Relaxed structures: Ge2SiC

Hydrostatic pressure was applied to Ge2SiC. The atoms and the lattice relaxed at each pressure.

Ge2SiC (P-6m2), unstable to distortion according to a learned potential, relaxed in rev-vdW-DF2 (VASP):
{"group": "P-6m2", "cell": {"a": 3.69, "c": 6.877}, "sites": [["C", "1a", 0, 0, 0], ["Ge", "1d", "1/3", "2/3", 0.5], ["Ge", "1e", "2/3", "1/3", 0], ["Si", "1f", "2/3", "1/3", 0.5]]}

Ge2SiC (P-6m2), at 2 GPa, relaxed in rev-vdW-DF2 (VASP):
{"group": "P-6m2", "cell": {"a": 3.718, "c": 6.007}, "sites": [["C", "1a", 0, 0, 0], ["Ge", "1d", "1/3", "2/3", 0.5], ["Ge", "1e", "2/3", "1/3", 0], ["Si", "1f", "2/3", "1/3", 0.5]]}

Ge2SiC (P-6m2), at 4 GPa, relaxed in rev-vdW-DF2 (VASP):
{"group": "P-6m2", "cell": {"a": 3.754, "c": 5.536}, "sites": [["C", "1a", 0, 0, 0], ["Ge", "1d", "1/3", "2/3", 0.5], ["Ge", "1e", "2/3", "1/3", 0], ["Si", "1f", "2/3", "1/3", 0.5]]}

Ge2SiC (P-6m2), at 6 GPa, relaxed in rev-vdW-DF2 (VASP):
{"group": "P-6m2", "cell": {"a": 3.744, "c": 5.433}, "sites": [["C", "1a", 0, 0, 0], ["Ge", "1d", "1/3", "2/3", 0.5], ["Ge", "1e", "2/3", "1/3", 0], ["Si", "1f", "2/3", "1/3", 0.5]]}
